Relaxed structures: SnMoS4

In SnMoS4, every S atom was replaced by Se or Te. Each began in the structure of SnMoS4, and the atoms and the lattice relaxed within its symmetry.

SnMoSe4 (P2/m), held on the lattice of SnMoS4, relaxed in rev-vdW-DF2 (VASP):
{"group": "P2/m", "cell": {"a": 5.504, "b": 3.451, "c": 6.523, "beta": 92.18}, "sites": [["Mo", "1f", 0, 0.5, 0.5], ["Se", "2m", 0.2795, 0, 0.3478], ["Se", "2n", 0.29, 0.5, 0.8033], ["Sn", "1a", 0, 0, 0]]}
